Relaxed structures: KBaP

Superlattices of KBaP and RbBaP were built with (001) interfaces. Each has n planes of K and then n of Rb, and n was varied. Each stands free: its atoms and lattice relaxed, so the two kinds of layer share one in-plane lattice. The two pure crystals are given unstrained, in the same structure.

KBaP (F-43m), relaxed in vdW-DF-cx (Quantum ESPRESSO):
{"group": "F-43m", "cell": {"a": 7.559}, "sites": [["Ba", "4b", 0, 0, 0.5], ["K", "4a", 0, 0, 0], ["P", "4c", 0.25, 0.25, 0.25]]}

RbKBa2P2 (P-4m2), 1 + 1 superlattice, relaxed in PBEsol (GPAW):
{"group": "P-4m2", "cell": {"a": 5.388, "c": 7.616}, "sites": [["Ba", "1b", 0.5, 0.5, 0], ["Ba", "1d", 0, 0, 0.5], ["K", "1c", 0.5, 0.5, 0.5], ["P", "2g", 0, 0.5, 0.7449], ["Rb", "1a", 0, 0, 0]]}

RbKBa2P2 (P-4m2), 1 + 1 superlattice, relaxed in r2SCAN (our DFT code):
{"group": "P-4m2", "cell": {"a": 5.454, "c": 7.711}, "sites": [["Ba", "1b", 0.5, 0.5, 0], ["Ba", "1d", 0, 0, 0.5], ["K", "1c", 0.5, 0.5, 0.5], ["P", "2g", 0, 0.5, 0.7447], ["Rb", "1a", 0, 0, 0]]}

RbKBa2P2 (P-4m2), 1 + 1 superlattice, relaxed in vdW-DF-cx (Quantum ESPRESSO):
{"group": "P-4m2", "cell": {"a": 5.392, "c": 7.622}, "sites": [["Ba", "1b", 0.5, 0.5, 0], ["Ba", "1d", 0, 0, 0.5], ["K", "1c", 0.5, 0.5, 0.5], ["P", "2g", 0, 0.5, 0.7449], ["Rb", "1a", 0, 0, 0]]}

RbKBa2P2 (P-4m2), 2 + 2 superlattice, relaxed in HSE06 (our DFT code):
{"group": "P-4m2", "cell": {"a": 5.449, "c": 15.414}, "sites": [["Ba", "2g", 0, 0.5, 0.3774], ["Ba", "2g", 0, 0.5, 0.8727], ["K", "2g", 0, 0.5, 0.6239], ["P", "1a", 0, 0, 0], ["P", "1d", 0, 0, 0.5], ["P", "2f", 0.5, 0.5, 0.2544], ["Rb", "2g", 0, 0.5, 0.1263]]}

RbKBa2P2 (P-4m2), 2 + 2 superlattice, relaxed in PBEsol (GPAW):
{"group": "P-4m2", "cell": {"a": 5.387, "c": 15.237}, "sites": [["Ba", "2g", 0, 0.5, 0.3773], ["Ba", "2g", 0, 0.5, 0.8728], ["K", "2g", 0, 0.5, 0.6239], ["P", "1a", 0, 0, 0], ["P", "1d", 0, 0, 0.5], ["P", "2f", 0.5, 0.5, 0.2544], ["Rb", "2g", 0, 0.5, 0.1264]]}

RbKBa2P2 (P-4m2), 2 + 2 superlattice, relaxed in r2SCAN (our DFT code):
{"group": "P-4m2", "cell": {"a": 5.454, "c": 15.426}, "sites": [["Ba", "2g", 0, 0.5, 0.3774], ["Ba", "2g", 0, 0.5, 0.8726], ["K", "2g", 0, 0.5, 0.6237], ["P", "1a", 0, 0, 0], ["P", "1d", 0, 0, 0.5], ["P", "2f", 0.5, 0.5, 0.2546], ["Rb", "2g", 0, 0.5, 0.1265]]}

RbBaP (F-43m), relaxed in vdW-DF-cx (Quantum ESPRESSO):
{"group": "F-43m", "cell": {"a": 7.69}, "sites": [["Ba", "4b", 0, 0, 0.5], ["P", "4c", 0.25, 0.25, 0.25], ["Rb", "4a", 0, 0, 0]]}
